Relaxed structures: Sc2CuAl

In Sc2CuAl, every Cu atom was replaced by Ni, Ag or Au. Each began in the structure of Sc2CuAl, and the atoms and the lattice relaxed within its symmetry.

Sc2CuAl (P4/mmm), relaxed in PBEsol (our DFT code):
{"group": "P4/mmm", "cell": {"a": 3.208, "c": 6.911}, "sites": [["Al", "1d", 0.5, 0.5, 0.5], ["Cu", "1c", 0.5, 0.5, 0], ["Sc", "2g", 0, 0, 0.2314]]}

Sc2CuAl (P4/mmm), relaxed in AM05 (VASP):
{"group": "P4/mmm", "cell": {"a": 3.212, "c": 6.921}, "sites": [["Al", "1d", 0.5, 0.5, 0.5], ["Cu", "1c", 0.5, 0.5, 0], ["Sc", "2g", 0, 0, 0.232]]}

Sc2CuAl (P4/mmm), relaxed in vdW-DF2 (VASP):
{"group": "P4/mmm", "cell": {"a": 3.283, "c": 7.091}, "sites": [["Al", "1d", 0.5, 0.5, 0.5], ["Cu", "1c", 0.5, 0.5, 0], ["Sc", "2g", 0, 0, 0.2355]]}

Sc2CuAl (P4/mmm), relaxed in HSE06 (our DFT code):
{"group": "P4/mmm", "cell": {"a": 3.281, "c": 6.881}, "sites": [["Al", "1d", 0.5, 0.5, 0.5], ["Cu", "1c", 0.5, 0.5, 0], ["Sc", "2g", 0, 0, 0.2304]]}

Sc2NiAl (P4/mmm), relaxed in r2SCAN (our DFT code):
{"group": "P4/mmm", "cell": {"a": 3.226, "c": 6.725}, "sites": [["Al", "1d", 0.5, 0.5, 0.5], ["Ni", "1c", 0.5, 0.5, 0], ["Sc", "2g", 0, 0, 0.225]]}

Sc2NiAl (P4/mmm), relaxed in PBEsol (our DFT code):
{"group": "P4/mmm", "cell": {"a": 3.197, "c": 6.686}, "sites": [["Al", "1d", 0.5, 0.5, 0.5], ["Ni", "1c", 0.5, 0.5, 0], ["Sc", "2g", 0, 0, 0.2246]]}

Sc2NiAl (P4/mmm), relaxed in AM05 (VASP):
{"group": "P4/mmm", "cell": {"a": 3.201, "c": 6.69}, "sites": [["Al", "1d", 0.5, 0.5, 0.5], ["Ni", "1c", 0.5, 0.5, 0], ["Sc", "2g", 0, 0, 0.225]]}

Sc2NiAl (P4/mmm), relaxed in vdW-DF2 (VASP):
{"group": "P4/mmm", "cell": {"a": 3.266, "c": 6.885}, "sites": [["Al", "1d", 0.5, 0.5, 0.5], ["Ni", "1c", 0.5, 0.5, 0], ["Sc", "2g", 0, 0, 0.2269]]}

Sc2NiAl (P4/mmm), relaxed in HSE06 (our DFT code):
{"group": "P4/mmm", "cell": {"a": 3.169, "c": 7.038}, "sites": [["Al", "1d", 0.5, 0.5, 0.5], ["Ni", "1c", 0.5, 0.5, 0], ["Sc", "2g", 0, 0, 0.2206]]}

Sc2AgAl (P4/mmm), relaxed in PBEsol (our DFT code):
{"group": "P4/mmm", "cell": {"a": 3.292, "c": 7.089}, "sites": [["Ag", "1c", 0.5, 0.5, 0], ["Al", "1d", 0.5, 0.5, 0.5], ["Sc", "2g", 0, 0, 0.248]]}

Sc2AgAl (P4/mmm), relaxed in AM05 (VASP):
{"group": "P4/mmm", "cell": {"a": 3.292, "c": 7.112}, "sites": [["Ag", "1c", 0.5, 0.5, 0], ["Al", "1d", 0.5, 0.5, 0.5], ["Sc", "2g", 0, 0, 0.2484]]}

Sc2AgAl (P4/mmm), relaxed in vdW-DF2 (VASP):
{"group": "P4/mmm", "cell": {"a": 3.345, "c": 7.427}, "sites": [["Ag", "1c", 0.5, 0.5, 0], ["Al", "1d", 0.5, 0.5, 0.5], ["Sc", "2g", 0, 0, 0.2558]]}

Sc2AgAl (P4/mmm), relaxed in HSE06 (our DFT code):
{"group": "P4/mmm", "cell": {"a": 3.369, "c": 7.022}, "sites": [["Ag", "1c", 0.5, 0.5, 0], ["Al", "1d", 0.5, 0.5, 0.5], ["Sc", "2g", 0, 0, 0.2483]]}

Sc2AuAl (P4/mmm), unstable to distortion according to a learned potential, relaxed in PBEsol (our DFT code):
{"group": "P4/mmm", "cell": {"a": 3.293, "c": 7.037}, "sites": [["Al", "1d", 0.5, 0.5, 0.5], ["Au", "1c", 0.5, 0.5, 0], ["Sc", "2g", 0, 0, 0.2426]]}

Sc2AuAl (P4/mmm), unstable to distortion according to a learned potential, relaxed in AM05 (VASP):
{"group": "P4/mmm", "cell": {"a": 3.291, "c": 7.054}, "sites": [["Al", "1d", 0.5, 0.5, 0.5], ["Au", "1c", 0.5, 0.5, 0], ["Sc", "2g", 0, 0, 0.2427]]}

Sc2AuAl (P4/mmm), unstable to distortion according to a learned potential, relaxed in vdW-DF2 (VASP):
{"group": "P4/mmm", "cell": {"a": 3.377, "c": 7.272}, "sites": [["Al", "1d", 0.5, 0.5, 0.5], ["Au", "1c", 0.5, 0.5, 0], ["Sc", "2g", 0, 0, 0.2491]]}

Sc2AuAl (P4/mmm), unstable to distortion according to a learned potential, relaxed in HSE06 (our DFT code):
{"group": "P4/mmm", "cell": {"a": 3.358, "c": 6.979}, "sites": [["Al", "1d", 0.5, 0.5, 0.5], ["Au", "1c", 0.5, 0.5, 0], ["Sc", "2g", 0, 0, 0.2432]]}

Sc2AgAl (P4/mmm), held on the lattice of Sc2CuAl, relaxed in r2SCAN (our DFT code):
{"group": "P4/mmm", "cell": {"a": 3.238, "c": 6.951}, "sites": [["Ag", "1c", 0.5, 0.5, 0], ["Al", "1d", 0.5, 0.5, 0.5], ["Sc", "2g", 0, 0, 0.2495]]}

Sc2AgAl (P4/mmm), held on the lattice of Sc2CuAl, relaxed in PBEsol (our DFT code):
{"group": "P4/mmm", "cell": {"a": 3.208, "c": 6.911}, "sites": [["Ag", "1c", 0.5, 0.5, 0], ["Al", "1d", 0.5, 0.5, 0.5], ["Sc", "2g", 0, 0, 0.2494]]}

Sc2AgAl (P4/mmm), held on the lattice of Sc2CuAl, relaxed in AM05 (VASP):
{"group": "P4/mmm", "cell": {"a": 3.212, "c": 6.922}, "sites": [["Ag", "1c", 0.5, 0.5, 0], ["Al", "1d", 0.5, 0.5, 0.5], ["Sc", "2g", 0, 0, 0.2495]]}

Sc2AgAl (P4/mmm), held on the lattice of Sc2CuAl, relaxed in vdW-DF2 (VASP):
{"group": "P4/mmm", "cell": {"a": 3.284, "c": 7.09}, "sites": [["Ag", "1c", 0.5, 0.5, 0], ["Al", "1d", 0.5, 0.5, 0.5], ["Sc", "2g", 0, 0, 0.2554]]}

Sc2AgAl (P4/mmm), held on the lattice of Sc2CuAl, relaxed in HSE06 (our DFT code):
{"group": "P4/mmm", "cell": {"a": 3.281, "c": 6.881}, "sites": [["Ag", "1c", 0.5, 0.5, 0], ["Al", "1d", 0.5, 0.5, 0.5], ["Sc", "2g", 0, 0, 0.2496]]}
